Relaxed structures from a DFT study of Ni on Zr's site in ZrO2 (P21/c)

They can include metastable forms and reference structures, such as a clean host or a free molecule. Learned potentials proposed many of the starting structures, and made any amorphous part.

A periodic cell (NiO48Zr23, charge +2), relaxed in HSE06:
72
Lattice="6.0144 -5.2253 -5.2696 6.0144 5.2253 -5.2696 3.4302 0 10.5104" pbc="T T T"
O 8.568 0.904 -7.109
Zr 10.265 -0.203 -6.787
Zr 7.39 2.384 -6.368
O 9.085 -1.771 -5.942
O 10.935 1.312 -5.427
O 6.273 -1.226 -5.179
O 11.444 -1.224 -5.127
O 6.165 4.139 -4.948
O 7.176 -3.886 -4.615
O 8.142 1.691 -4.486
Zr 9.795 2.863 -4.191
Zr 10.028 -2.295 -4.129
Zr 6.95 0.21 -3.758
Zr 12.137 0.283 -3.739
O 8.644 -0.988 -3.421
O 5.336 -4.072 -2.845
O 5.395 1.337 -2.752
O 10.556 1.362 -2.778
O 5.791 -1.389 -2.534
O 11.033 -1.308 -2.527
O 5.913 3.887 -2.452
O 7.604 -4.367 -2.013
O 7.73 0.879 -1.865
O 2.569 0.963 -1.855
O 12.934 0.971 -1.874
Zr 4.237 -0.196 -1.533
Zr 9.429 -0.226 -1.548
Zr 14.565 -0.245 -1.54
Zr 6.48 -2.832 -1.154
Zr 6.564 2.344 -1.097
O 3.047 -1.698 -0.789
O 8.203 -1.73 -0.835
O 8.219 3.523 -0.781
O 4.921 1.304 -0.113
O 10.113 1.275 -0.149
O 5.383 -1.258 0.102
O 10.54 -1.267 0.086
O 7.304 -3.551 0.679
O 12.476 1.68 0.743
O 7.28 1.701 0.779
Zr 8.962 -2.382 1.041
Zr 8.99 2.84 1.102
Zr 6.06 0.212 1.511
Zr 11.241 0.233 1.488
O 2.479 -0.87 1.822
O 7.746 -0.928 1.837
Ni 0.789 -0.038 1.849
O 12.883 -0.991 1.924
O 7.795 4.32 1.87
O 9.672 -3.85 2.451
O 9.681 1.347 2.477
O 4.474 1.38 2.479
O 4.868 -1.307 2.727
O 10.109 -1.296 2.688
O 10.112 3.894 2.803
O 6.822 0.9 3.396
Zr 3.353 -0.214 3.703
Zr 8.532 -0.185 3.714
Zr 10.841 -2.71 3.956
Zr 5.639 -2.814 4.156
Zr 5.647 2.382 4.162
O 7.356 -1.689 4.487
O 7.371 3.517 4.478
O 9.39 -3.798 5.089
O 4.056 1.261 5.089
O 9.23 1.328 5.115
O 4.54 -1.278 5.393
O 6.4 1.705 6.02
Zr 8.115 -2.355 6.353
Zr 8.12 2.846 6.372
Zr 5.205 0.229 6.763
O 6.906 -0.901 7.104

A periodic cell (NiO48Zr23, charge +1, net moment 1 μB), relaxed in HSE06:
72
Lattice="6.0144 -5.2253 -5.2696 6.0144 5.2253 -5.2696 3.4302 0 10.5104" pbc="T T T"
O 8.505 0.856 -7.072
Zr 10.269 -0.173 -6.805
Zr 7.387 2.389 -6.35
O 9.079 -1.792 -5.944
O 10.954 1.275 -5.366
O 6.267 -1.216 -5.18
O 11.454 -1.233 -5.122
O 6.229 4.085 -4.992
O 7.055 -3.781 -4.647
O 8.144 1.706 -4.469
Zr 9.842 2.844 -4.174
Zr 4.701 -2.357 -4.108
Zr 10.035 -2.288 -4.136
Zr 6.946 0.215 -3.758
Zr 12.137 0.283 -3.734
O 8.66 -0.973 -3.43
O 5.387 1.324 -2.758
O 10.566 1.356 -2.752
O 5.174 -3.86 -2.68
O 5.834 -1.331 -2.531
O 11.038 -1.306 -2.518
O 5.816 3.846 -2.447
O 7.606 -4.391 -2.073
O 7.73 0.889 -1.864
O 12.95 0.976 -1.88
O 2.552 0.94 -1.829
Zr 14.572 -0.259 -1.557
Zr 4.243 -0.206 -1.525
Zr 9.418 -0.226 -1.543
Zr 6.456 -2.868 -1.187
Zr 6.537 2.354 -1.116
O 8.21 -1.742 -0.855
O 3.077 -1.734 -0.806
O 8.208 3.527 -0.8
O 4.917 1.298 -0.117
O 10.099 1.275 -0.141
O 5.401 -1.266 0.098
O 10.538 -1.265 0.088
O 7.323 -3.58 0.652
O 7.273 1.702 0.771
O 12.448 1.7 0.769
Zr 8.957 -2.386 1.024
Zr 8.986 2.831 1.089
Zr 6.068 0.207 1.511
Zr 11.221 0.239 1.498
O 2.645 -0.906 1.812
O 7.753 -0.928 1.828
Ni 0.891 -0.126 1.762
O 12.879 -0.953 1.895
O 7.79 4.305 1.869
O 9.678 -3.861 2.428
O 4.489 1.384 2.472
O 9.658 1.354 2.478
O 10.094 -1.306 2.69
O 4.951 -1.312 2.754
O 10.119 3.89 2.786
O 6.833 0.915 3.394
Zr 3.367 -0.226 3.678
Zr 8.533 -0.194 3.724
Zr 10.824 -2.725 3.971
Zr 5.658 -2.811 4.173
Zr 5.654 2.383 4.164
O 7.344 -1.671 4.495
O 7.376 3.529 4.49
O 9.27 -3.782 5.044
O 4.077 1.264 5.076
O 9.224 1.326 5.125
O 4.532 -1.278 5.396
O 6.403 1.716 6.037
Zr 8.128 2.856 6.389
Zr 5.211 0.226 6.76
O 6.914 -0.89 7.113

A periodic cell (NiO48Zr23), relaxed in HSE06:
72
Lattice="6.0144 -5.2253 -5.2696 6.0144 5.2253 -5.2696 3.4302 0 10.5104" pbc="T T T"
O 8.579 0.91 -7.09
Zr 10.264 -0.245 -6.784
Zr 7.313 -2.886 -6.359
Zr 7.375 2.423 -6.37
O 9.039 -1.767 -6.004
O 10.933 1.282 -5.443
O 11.369 -1.292 -5.157
O 6.239 -1.208 -5.14
O 6.269 4.172 -5.043
O 8.115 1.742 -4.463
O 7.968 -3.654 -4.372
Zr 9.81 2.848 -4.181
Zr 9.746 -2.46 -4.146
Zr 12.074 0.204 -3.768
Zr 6.923 0.245 -3.735
O 8.616 -0.906 -3.435
O 5.493 -3.984 -2.861
O 10.495 1.335 -2.801
O 5.381 1.41 -2.745
O 5.808 -1.358 -2.515
O 10.955 -1.36 -2.528
O 5.971 3.97 -2.51
O 7.675 -4.396 -1.887
O 12.818 0.909 -1.898
O 2.546 0.895 -1.842
O 7.69 0.879 -1.831
Zr 4.245 -0.213 -1.539
Zr 9.412 -0.224 -1.548
Zr 14.579 -0.153 -1.535
Zr 6.487 -2.828 -1.145
Zr 6.527 2.396 -1.083
O 8.223 -1.755 -0.838
O 3.072 -1.716 -0.789
O 8.235 3.505 -0.785
O 4.931 1.261 -0.118
O 10.093 1.266 -0.144
O 5.4 -1.283 0.111
O 10.543 -1.266 0.116
O 7.279 -3.553 0.714
O 7.277 1.71 0.78
O 12.427 1.695 0.771
Zr 8.977 -2.403 1.073
Zr 8.984 2.853 1.112
Zr 6.072 0.224 1.506
Zr 11.225 0.217 1.522
O 7.77 -0.919 1.823
Ni 1.007 0.116 1.847
O 7.767 4.322 1.831
O 2.58 -0.859 1.859
O 12.937 -0.925 1.887
O 9.689 -3.902 2.418
O 4.501 1.319 2.498
O 9.678 1.337 2.487
O 10.096 -1.358 2.749
O 4.923 -1.349 2.737
O 10.106 3.883 2.769
O 6.852 0.926 3.383
Zr 3.437 -0.238 3.741
Zr 8.546 -0.215 3.721
Zr 5.643 -2.844 4.156
Zr 5.674 2.404 4.151
O 7.289 -1.647 4.471
O 7.383 3.555 4.475
O 9.041 -3.739 4.894
O 4.099 1.274 5.092
O 9.235 1.342 5.113
O 4.536 -1.267 5.392
O 6.446 1.74 6.024
Zr 8.162 -2.431 6.307
Zr 8.189 2.928 6.334
Zr 5.27 0.24 6.756
O 6.938 -0.903 7.092

A periodic cell (NiO48Zr23, charge -1, net moment 1 μB), relaxed in HSE06:
72
Lattice="6.0144 -5.2253 -5.2696 6.0144 5.2253 -5.2696 3.4302 0 10.5104" pbc="T T T"
O 8.57 0.925 -7.1
Zr 10.284 -0.241 -6.803
Zr 7.354 2.431 -6.361
Zr 7.355 -2.88 -6.339
O 9.065 -1.719 -6.056
O 10.938 1.284 -5.433
O 11.391 -1.271 -5.137
O 6.243 -1.215 -5.141
O 6.256 4.088 -5.084
O 8.055 -3.505 -4.459
O 8.11 1.748 -4.458
Zr 9.744 -2.438 -4.177
Zr 9.813 2.859 -4.177
Zr 12.068 0.208 -3.755
Zr 6.924 0.236 -3.741
O 8.637 -0.87 -3.436
O 5.484 -3.987 -2.841
O 5.367 1.332 -2.765
O 10.496 1.349 -2.788
O 5.822 -1.384 -2.519
O 10.962 -1.341 -2.506
O 5.822 3.84 -2.464
O 2.562 0.885 -1.853
O 12.819 0.9 -1.876
O 7.702 -4.376 -1.845
O 7.682 0.878 -1.825
Zr 4.259 -0.229 -1.55
Zr 9.408 -0.221 -1.541
Zr 14.586 -0.166 -1.523
Zr 6.501 -2.85 -1.14
Zr 6.491 2.39 -1.096
O 3.068 -1.718 -0.79
O 8.224 -1.75 -0.828
O 8.223 3.497 -0.798
O 4.931 1.26 -0.13
O 10.088 1.272 -0.139
O 5.398 -1.273 0.109
O 10.539 -1.264 0.121
O 7.27 -3.531 0.751
O 7.268 1.721 0.797
O 12.423 1.709 0.772
Zr 8.983 -2.402 1.087
Zr 8.973 2.855 1.105
Zr 6.07 0.229 1.512
Zr 11.219 0.228 1.529
O 7.775 -0.906 1.82
O 12.916 -0.901 1.843
Ni 1.016 0.117 1.842
O 7.775 4.335 1.831
O 2.602 -0.86 1.854
O 9.693 -3.903 2.426
O 4.507 1.333 2.494
O 9.657 1.35 2.492
O 4.945 -1.344 2.737
O 10.096 -1.347 2.748
O 10.114 3.888 2.751
O 6.844 0.915 3.397
Zr 3.425 -0.232 3.734
Zr 8.547 -0.218 3.725
Zr 5.665 2.408 4.149
Zr 5.647 -2.838 4.155
O 7.301 -1.661 4.463
O 7.368 3.543 4.466
O 9.064 -3.765 4.914
O 4.094 1.276 5.099
O 9.229 1.319 5.114
O 4.531 -1.268 5.383
O 6.435 1.734 6.029
Zr 8.175 -2.45 6.309
Zr 8.173 2.908 6.351
Zr 5.262 0.23 6.758
O 6.94 -0.92 7.084

A periodic cell (NiO48Zr23, charge -2, net moment 2 μB), relaxed in HSE06:
72
Lattice="6.0144 -5.2253 -5.2696 6.0144 5.2253 -5.2696 3.4302 0 10.5104" pbc="T T T"
O 8.521 0.874 -7.083
Zr 10.289 -0.21 -6.824
Zr 7.333 2.43 -6.36
Zr 7.344 -2.885 -6.335
O 9.065 -1.736 -6.078
O 10.942 1.255 -5.39
O 11.389 -1.277 -5.15
O 6.22 3.967 -5.208
O 6.244 -1.243 -5.14
O 8.055 -3.495 -4.466
O 8.094 1.744 -4.462
Zr 9.741 -2.432 -4.192
Zr 9.819 2.859 -4.162
Zr 6.911 0.23 -3.746
Zr 12.054 0.212 -3.749
O 8.635 -0.865 -3.445
O 5.354 1.341 -2.771
O 10.485 1.347 -2.765
O 5.314 -3.878 -2.732
O 5.841 -1.348 -2.517
O 10.948 -1.342 -2.513
O 5.807 3.853 -2.499
O 12.803 0.878 -1.856
O 7.711 -4.335 -1.763
O 2.542 0.867 -1.85
O 7.67 0.884 -1.831
Zr 4.253 -0.239 -1.55
Zr 9.392 -0.22 -1.54
Zr 14.577 -0.191 -1.539
Zr 6.492 -2.873 -1.136
Zr 6.47 2.403 -1.115
O 3.075 -1.75 -0.822
O 8.216 -1.729 -0.815
O 8.21 3.483 -0.812
O 4.919 1.259 -0.141
O 10.068 1.27 -0.134
O 5.391 -1.268 0.106
O 10.533 -1.261 0.119
O 7.238 -3.488 0.815
O 7.246 1.729 0.793
O 12.389 1.729 0.79
Zr 8.969 -2.401 1.084
Zr 8.964 2.847 1.084
Zr 6.057 0.221 1.511
Zr 11.208 0.226 1.532
O 2.696 -0.903 1.842
O 7.785 -0.879 1.809
O 12.914 -0.888 1.813
Ni 1.022 0.145 1.755
O 7.768 4.338 1.815
O 9.676 -3.907 2.437
O 4.503 1.34 2.486
O 9.634 1.353 2.492
O 10.085 -1.357 2.745
O 5.005 -1.347 2.748
O 10.116 3.882 2.707
O 6.831 0.906 3.406
Zr 3.378 -0.223 3.701
Zr 8.536 -0.232 3.726
Zr 5.639 2.4 4.147
Zr 5.639 -2.833 4.153
O 7.32 3.539 4.448
O 7.313 -1.687 4.452
O 9.063 -3.815 4.95
O 4.087 1.279 5.112
O 9.208 1.277 5.115
O 4.516 -1.264 5.365
O 6.42 1.733 6.033
Zr 8.166 -2.463 6.345
Zr 8.159 2.901 6.33
Zr 5.242 0.223 6.751
O 6.942 -0.904 7.067

A periodic cell (NiO48Zr23, charge -3, net moment 1 μB), relaxed in HSE06:
72
Lattice="6.0144 -5.2253 -5.2696 6.0144 5.2253 -5.2696 3.4302 0 10.5104" pbc="T T T"
O 8.49 0.853 -7.069
Zr 10.333 -0.165 -6.839
Zr 7.352 2.419 -6.372
Zr 7.404 -2.841 -6.314
O 9.098 -1.678 -6.091
O 10.955 1.269 -5.323
O 6.194 3.872 -5.246
O 6.265 -1.246 -5.144
O 11.444 -1.23 -5.134
O 8.132 -3.325 -4.448
O 8.098 1.791 -4.447
Zr 9.82 -2.343 -4.196
Zr 4.747 -2.455 -4.136
Zr 6.93 0.238 -3.754
Zr 12.073 0.265 -3.72
O 8.689 -0.791 -3.45
O 5.369 1.31 -2.789
O 10.499 1.39 -2.727
O 5.154 -3.735 -2.591
O 5.885 -1.308 -2.532
O 10.977 -1.299 -2.5
O 5.674 3.762 -2.442
O 2.601 0.926 -1.874
O 7.674 0.894 -1.819
O 12.821 0.892 -1.811
O 7.675 -4.312 -1.585
Zr 4.275 -0.218 -1.568
Zr 9.4 -0.189 -1.526
Zr 14.586 -0.187 -1.541
Zr 6.478 -2.846 -1.112
Zr 6.473 2.414 -1.119
O 3.1 -1.749 -0.85
O 8.236 -1.702 -0.81
O 8.232 3.468 -0.848
O 4.929 1.289 -0.139
O 10.068 1.297 -0.122
O 5.397 -1.226 0.102
O 10.547 -1.234 0.122
Ni 1.225 0.163 0.779
O 7.24 1.776 0.824
O 12.376 1.776 0.808
O 7.219 -3.394 0.902
Zr 8.979 -2.378 1.095
Zr 3.825 -2.336 1.113
Zr 8.974 2.871 1.074
Zr 6.06 0.242 1.529
Zr 11.217 0.249 1.531
O 2.748 -0.813 1.768
O 7.813 -0.818 1.795
O 12.926 -0.834 1.77
O 7.805 4.393 1.799
O 9.686 -3.887 2.477
O 4.512 1.393 2.497
O 9.631 1.386 2.491
O 5.026 -1.322 2.734
O 10.096 -1.341 2.741
O 10.141 3.907 2.706
O 6.826 0.906 3.431
Zr 3.281 -0.162 3.645
Zr 8.546 -0.221 3.727
Zr 5.635 -2.786 4.157
Zr 5.639 2.417 4.156
O 7.351 -1.702 4.429
O 7.323 3.542 4.431
O 9.12 -3.868 5.054
O 4.088 1.311 5.137
O 9.222 1.258 5.114
O 4.524 -1.241 5.364
O 6.415 1.753 6.039
Zr 8.143 2.894 6.357
Zr 5.236 0.239 6.755
O 6.955 -0.879 7.054

A periodic cell (NiO48Zr23, charge -4), relaxed in HSE06:
72
Lattice="6.0144 -5.2253 -5.2696 6.0144 5.2253 -5.2696 3.4302 0 10.5104" pbc="T T T"
O 8.456 0.809 -7.076
Zr 10.309 -0.214 -6.841
Zr 7.352 -2.885 -6.399
Zr 7.319 2.413 -6.373
O 9.076 -1.734 -6.13
O 10.902 1.22 -5.327
O 6.145 3.826 -5.328
O 6.262 -1.284 -5.173
O 11.407 -1.3 -5.143
O 8.126 -3.436 -4.615
O 8.058 1.769 -4.444
Zr 9.773 -2.411 -4.207
Zr 9.814 2.858 -4.167
Zr 6.902 0.193 -3.771
Zr 12.058 0.225 -3.768
O 8.667 -0.831 -3.49
Ni 7.662 -4.147 -3.038
O 5.346 1.282 -2.811
O 10.465 1.344 -2.742
O 5.075 -3.783 -2.618
O 5.841 -1.331 -2.566
O 10.945 -1.337 -2.519
O 5.655 3.72 -2.466
O 2.544 0.847 -1.897
O 7.635 0.813 -1.823
O 12.784 0.833 -1.841
Zr 4.256 -0.263 -1.588
Zr 9.388 -0.232 -1.551
Zr 14.577 -0.223 -1.554
O 7.423 -4.664 -1.289
Zr 6.474 -2.89 -1.137
Zr 6.458 2.377 -1.142
O 3.067 -1.775 -0.855
O 8.281 3.325 -0.891
O 8.23 -1.77 -0.83
O 4.914 1.241 -0.175
O 10.062 1.241 -0.133
O 5.372 -1.265 0.072
O 10.531 -1.274 0.098
O 7.221 1.743 0.807
O 12.372 1.73 0.777
O 7.169 -3.374 0.943
Zr 8.956 -2.411 1.068
Zr 8.964 2.823 1.051
Zr 6.055 0.199 1.499
Zr 11.209 0.216 1.517
O 12.905 -0.874 1.749
O 2.77 -0.869 1.814
O 7.824 -0.829 1.765
O 7.794 4.36 1.752
O 9.673 -3.923 2.411
O 4.586 1.348 2.462
O 9.614 1.356 2.477
O 5.056 -1.372 2.728
O 10.081 -1.376 2.707
O 10.129 3.876 2.667
O 6.84 0.871 3.422
Zr 3.281 -0.229 3.648
Zr 8.534 -0.251 3.71
Zr 5.627 -2.843 4.131
Zr 5.628 2.382 4.124
O 7.333 -1.731 4.402
O 7.27 3.529 4.405
O 9.077 -3.849 4.93
O 9.199 1.211 5.103
O 4.062 1.274 5.085
O 4.523 -1.286 5.349
O 6.401 1.72 6.016
Zr 8.181 -2.508 6.339
Zr 8.149 2.88 6.316
Zr 5.232 0.191 6.714
O 6.939 -0.924 7.021

A periodic cell (NiO48Zr23, charge -3, net moment 1 μB), relaxed in HSE06:
72
Lattice="6.0144 -5.2253 -5.2696 6.0144 5.2253 -5.2696 3.4302 0 10.5104" pbc="T T T"
O 8.527 0.873 -7.112
Zr 10.317 -0.221 -6.855
Zr 7.365 -2.885 -6.362
Zr 7.321 2.425 -6.371
O 9.079 -1.695 -6.124
O 10.914 1.248 -5.368
O 6.16 3.846 -5.309
O 6.249 -1.279 -5.158
O 11.416 -1.276 -5.16
O 8.123 -3.402 -4.554
O 8.063 1.763 -4.443
Zr 9.791 -2.39 -4.229
Zr 9.79 2.881 -4.158
Zr 6.907 0.193 -3.764
Zr 12.064 0.233 -3.765
O 8.656 -0.855 -3.465
Ni 7.209 -4.688 -3.335
O 5.352 1.265 -2.806
O 10.459 1.349 -2.756
O 5.326 -3.872 -2.71
O 5.846 -1.367 -2.541
O 10.959 -1.327 -2.534
O 5.687 3.718 -2.472
O 2.556 0.865 -1.885
O 7.646 0.815 -1.816
O 12.785 0.844 -1.845
Zr 4.257 -0.261 -1.581
Zr 9.399 -0.231 -1.552
Zr 14.577 -0.22 -1.549
O 7.572 -4.545 -1.278
Zr 6.475 -2.877 -1.096
Zr 6.465 2.361 -1.135
O 8.242 -1.801 -0.859
O 8.264 3.342 -0.873
O 3.059 -1.746 -0.824
O 4.918 1.246 -0.161
O 10.073 1.252 -0.129
O 5.382 -1.27 0.087
O 10.525 -1.266 0.101
O 7.211 1.749 0.825
O 12.394 1.732 0.77
O 7.157 -3.349 0.956
Zr 8.964 -2.403 1.084
Zr 8.956 2.822 1.066
Zr 6.032 0.212 1.52
Zr 11.22 0.228 1.519
O 12.921 -0.868 1.754
O 2.736 -0.821 1.831
O 7.814 -0.821 1.765
O 7.795 4.37 1.761
O 9.679 -3.909 2.423
O 4.482 1.359 2.49
O 9.626 1.359 2.486
O 5.035 -1.363 2.734
O 10.087 -1.359 2.726
O 10.129 3.881 2.67
O 6.809 0.881 3.411
Zr 3.308 -0.236 3.72
Zr 8.529 -0.239 3.707
Zr 5.63 -2.842 4.128
Zr 5.617 2.395 4.133
O 7.328 -1.713 4.415
O 7.27 3.533 4.413
O 9.079 -3.849 4.935
O 9.209 1.219 5.099
O 4.084 1.274 5.119
O 4.501 -1.265 5.339
O 6.421 1.718 6.019
Zr 8.183 -2.492 6.324
Zr 8.15 2.876 6.314
Zr 5.234 0.208 6.733
O 6.941 -0.936 7.042

A periodic cell (NiO48Zr23, charge +2, net moment 2 μB), relaxed in HSE06:
72
Lattice="6.0144 -5.2253 -5.2696 6.0144 5.2253 -5.2696 3.4302 0 10.5104" pbc="T T T"
O 8.511 0.885 -7.067
Zr 10.256 -0.18 -6.808
Zr 7.391 2.405 -6.338
O 9.079 -1.781 -5.943
O 10.956 1.283 -5.365
O 6.26 -1.215 -5.181
O 11.457 -1.236 -5.136
O 6.188 4.119 -4.985
O 7.061 -3.805 -4.659
O 8.163 1.727 -4.441
Zr 9.933 2.741 -4.209
Zr 4.697 -2.353 -4.112
Zr 10.027 -2.289 -4.144
Zr 6.948 0.213 -3.752
Zr 12.17 0.245 -3.737
O 8.658 -0.971 -3.431
O 5.391 1.335 -2.755
O 10.595 1.326 -2.754
O 5.184 -3.861 -2.69
O 5.843 -1.323 -2.537
O 11.046 -1.333 -2.521
O 5.819 3.859 -2.457
O 7.607 -4.394 -2.062
O 7.725 0.873 -1.854
O 12.965 0.979 -1.886
O 2.564 0.951 -1.831
Zr 14.58 -0.246 -1.552
Zr 4.256 -0.203 -1.527
Zr 9.423 -0.232 -1.548
Zr 6.488 -2.857 -1.201
Zr 6.539 2.352 -1.12
O 8.231 -1.758 -0.864
O 8.226 3.521 -0.877
O 3.065 -1.678 -0.731
O 4.917 1.287 -0.114
O 10.102 1.282 -0.148
O 5.425 -1.278 0.095
O 10.538 -1.259 0.095
O 7.327 -3.585 0.647
O 7.272 1.716 0.766
O 12.451 1.696 0.751
Zr 8.954 -2.38 1.038
Zr 8.996 2.813 1.082
Zr 6.07 0.211 1.505
Zr 11.218 0.244 1.498
O 2.497 -0.973 1.805
O 7.742 -0.933 1.833
Ni 0.821 -0.097 1.77
O 12.875 -0.952 1.907
O 7.817 4.303 1.853
O 9.683 -3.855 2.44
O 4.432 1.345 2.456
O 9.654 1.362 2.472
O 4.87 -1.321 2.719
O 10.085 -1.289 2.692
O 10.133 3.893 2.803
O 6.811 0.915 3.381
Zr 3.401 -0.178 3.75
Zr 8.531 -0.185 3.724
Zr 10.823 -2.715 3.967
Zr 5.664 -2.814 4.168
Zr 5.669 2.397 4.166
O 7.331 -1.656 4.496
O 7.375 3.53 4.483
O 9.287 -3.785 5.059
O 4.084 1.272 5.094
O 9.243 1.338 5.126
O 4.522 -1.261 5.392
O 6.41 1.709 6.033
Zr 8.117 2.851 6.385
Zr 5.218 0.227 6.782
O 6.904 -0.91 7.138

A periodic cell (NiO48Zr23, charge -1, net moment 3 μB), relaxed in HSE06:
72
Lattice="6.0144 -5.2253 -5.2696 6.0144 5.2253 -5.2696 3.4302 0 10.5104" pbc="T T T"
O 8.551 0.901 -7.101
Zr 10.277 -0.231 -6.818
Zr 7.329 -2.879 -6.356
Zr 7.335 2.428 -6.362
O 9.047 -1.743 -6.043
O 10.932 1.276 -5.411
O 6.242 4.002 -5.168
O 11.376 -1.278 -5.146
O 6.237 -1.249 -5.139
O 8.105 1.727 -4.47
O 8.036 -3.563 -4.446
Zr 9.766 -2.424 -4.172
Zr 9.807 2.846 -4.175
Zr 12.063 0.214 -3.753
Zr 6.912 0.227 -3.743
O 8.619 -0.899 -3.431
O 5.417 -3.943 -2.779
O 5.361 1.342 -2.77
O 10.489 1.343 -2.784
O 5.82 -1.363 -2.513
O 10.947 -1.349 -2.518
O 5.824 3.866 -2.502
O 12.813 0.895 -1.871
O 7.735 -4.303 -1.841
O 2.54 0.882 -1.85
O 7.681 0.892 -1.841
Zr 4.246 -0.229 -1.548
Zr 9.394 -0.222 -1.54
Zr 14.574 -0.195 -1.536
Zr 6.492 -2.853 -1.134
Zr 6.484 2.399 -1.115
O 3.057 -1.723 -0.795
O 8.204 -1.717 -0.805
O 8.205 3.511 -0.799
O 4.919 1.265 -0.14
O 10.074 1.274 -0.141
O 5.378 -1.269 0.115
O 10.53 -1.264 0.119
O 7.256 -3.519 0.771
O 7.253 1.72 0.785
O 12.406 1.71 0.775
Zr 8.968 -2.394 1.084
Zr 8.964 2.848 1.09
Zr 6.06 0.227 1.506
Zr 11.212 0.227 1.528
Ni 1.057 0.208 1.706
O 7.765 -0.901 1.824
O 12.911 -0.905 1.834
O 7.762 4.33 1.825
O 2.582 -0.882 1.855
O 9.673 -3.898 2.444
O 4.496 1.33 2.484
O 9.643 1.347 2.49
O 10.085 -1.354 2.749
O 4.937 -1.347 2.738
O 10.109 3.884 2.723
O 6.827 0.907 3.402
Zr 3.399 -0.218 3.729
Zr 8.531 -0.226 3.725
Zr 5.634 -2.839 4.152
Zr 5.649 2.401 4.154
O 7.309 -1.687 4.459
O 7.332 3.541 4.462
O 9.091 -3.833 4.978
O 4.083 1.279 5.111
O 9.216 1.287 5.113
O 4.521 -1.264 5.372
O 6.423 1.726 6.031
Zr 8.157 -2.455 6.336
Zr 8.161 2.899 6.339
Zr 5.244 0.226 6.76
O 6.931 -0.914 7.08

A periodic cell (NiO48Zr23, charge +1, net moment 3 μB), relaxed in HSE06:
72
Lattice="6.0144 -5.2253 -5.2696 6.0144 5.2253 -5.2696 3.4302 0 10.5104" pbc="T T T"
O 8.502 0.847 -7.063
Zr 10.26 -0.161 -6.819
Zr 7.359 2.414 -6.347
O 9.069 -1.805 -5.948
O 10.949 1.284 -5.357
O 6.269 -1.246 -5.174
O 11.453 -1.227 -5.148
O 6.219 3.98 -5.143
O 6.988 -3.815 -4.625
O 8.136 1.722 -4.456
Zr 9.862 2.817 -4.191
Zr 4.705 -2.367 -4.098
Zr 10.038 -2.285 -4.146
Zr 6.943 0.21 -3.756
Zr 12.14 0.282 -3.73
O 8.655 -0.978 -3.429
O 5.39 1.343 -2.757
O 10.561 1.352 -2.755
O 5.203 -3.873 -2.668
O 5.839 -1.331 -2.525
O 11.034 -1.307 -2.529
O 5.832 3.877 -2.506
O 7.697 -4.311 -1.939
O 7.727 0.887 -1.865
O 12.936 0.95 -1.862
O 2.54 0.925 -1.81
Zr 4.247 -0.206 -1.523
Zr 9.421 -0.223 -1.541
Zr 6.489 -2.861 -1.166
Zr 6.538 2.359 -1.124
O 3.081 -1.741 -0.81
O 8.212 -1.708 -0.823
O 8.216 3.521 -0.828
O 4.915 1.304 -0.118
O 10.1 1.283 -0.143
O 5.393 -1.253 0.104
O 10.545 -1.256 0.091
O 7.3 -3.529 0.717
O 7.269 1.71 0.759
O 12.437 1.716 0.784
Zr 8.964 -2.372 1.044
Zr 8.996 2.824 1.07
Zr 6.069 0.211 1.511
Zr 11.228 0.241 1.506
O 2.615 -0.867 1.794
O 7.757 -0.911 1.836
Ni 0.958 -0.14 1.81
O 7.791 4.302 1.844
O 12.893 -0.944 1.879
O 9.676 -3.865 2.442
O 4.484 1.381 2.471
O 9.651 1.354 2.48
O 4.928 -1.32 2.734
O 10.097 -1.313 2.697
O 10.132 3.881 2.731
O 6.821 0.907 3.401
Zr 3.391 -0.192 3.721
Zr 8.53 -0.199 3.727
Zr 8.566 4.934 3.694
Zr 10.803 -2.736 3.985
Zr 5.665 -2.813 4.165
Zr 5.646 2.389 4.163
O 7.348 -1.682 4.493
O 7.334 3.525 4.468
O 9.227 -3.818 5.043
O 4.077 1.276 5.102
O 9.221 1.287 5.127
O 4.536 -1.262 5.376
O 6.407 1.715 6.037
Zr 8.131 2.853 6.345
Zr 5.216 0.225 6.767
O 6.927 -0.882 7.11

A periodic cell (NiO48Zr23, charge -2, net moment 2 μB), relaxed in DD-RSH-CAM:
72
Lattice="6.0144 -5.2253 -5.2696 6.0144 5.2253 -5.2696 3.4302 0 10.5104" pbc="T T T"
O 8.539 0.903 -7.118
Zr 10.281 -0.21 -6.824
Zr 7.336 2.422 -6.365
Zr 7.354 -2.881 -6.341
O 9.052 -1.702 -6.055
O 10.969 1.25 -5.408
O 6.195 3.952 -5.2
O 11.379 -1.279 -5.139
O 6.227 -1.246 -5.124
O 8.083 -3.498 -4.506
O 8.113 1.714 -4.493
Zr 9.744 -2.42 -4.195
Zr 9.819 2.856 -4.162
Zr 6.917 0.232 -3.748
Zr 12.06 0.215 -3.75
O 8.618 -0.894 -3.414
O 5.371 1.334 -2.787
O 10.504 1.344 -2.782
O 5.327 -3.877 -2.743
O 5.827 -1.345 -2.504
O 10.936 -1.336 -2.495
O 5.775 3.842 -2.482
O 2.559 0.892 -1.874
O 7.693 0.913 -1.862
O 12.823 0.907 -1.883
O 7.735 -4.302 -1.789
Zr 4.249 -0.247 -1.548
Zr 9.39 -0.221 -1.536
Zr 14.568 -0.198 -1.537
Zr 6.501 -2.871 -1.137
Zr 6.476 2.393 -1.117
O 3.052 -1.722 -0.792
O 8.199 -1.7 -0.783
O 8.186 3.513 -0.78
O 4.934 1.26 -0.157
O 10.085 1.276 -0.151
O 5.368 -1.266 0.127
O 10.516 -1.263 0.135
O 7.259 -3.514 0.788
O 7.263 1.701 0.767
O 12.409 1.702 0.76
Zr 8.966 -2.393 1.091
Zr 8.957 2.849 1.089
Zr 6.061 0.224 1.51
Zr 11.212 0.231 1.525
Ni 1.019 0.146 1.732
O 7.764 -0.907 1.842
O 12.901 -0.907 1.832
O 7.751 4.312 1.844
O 2.685 -0.945 1.88
O 9.691 -3.908 2.424
O 4.515 1.337 2.471
O 9.65 1.35 2.476
O 10.097 3.885 2.725
O 10.07 -1.351 2.76
O 4.993 -1.345 2.766
O 6.846 0.932 3.38
Zr 3.374 -0.227 3.709
Zr 8.529 -0.234 3.73
Zr 5.643 2.398 4.143
Zr 5.643 -2.835 4.151
O 7.3 -1.667 4.478
O 7.296 3.567 4.479
O 9.081 -3.813 4.941
O 4.103 1.284 5.101
O 9.225 1.277 5.1
O 4.498 -1.267 5.384
O 6.432 1.704 6.005
Zr 8.16 -2.459 6.348
Zr 8.143 2.894 6.331
Zr 5.244 0.224 6.752
O 6.922 -0.932 7.098
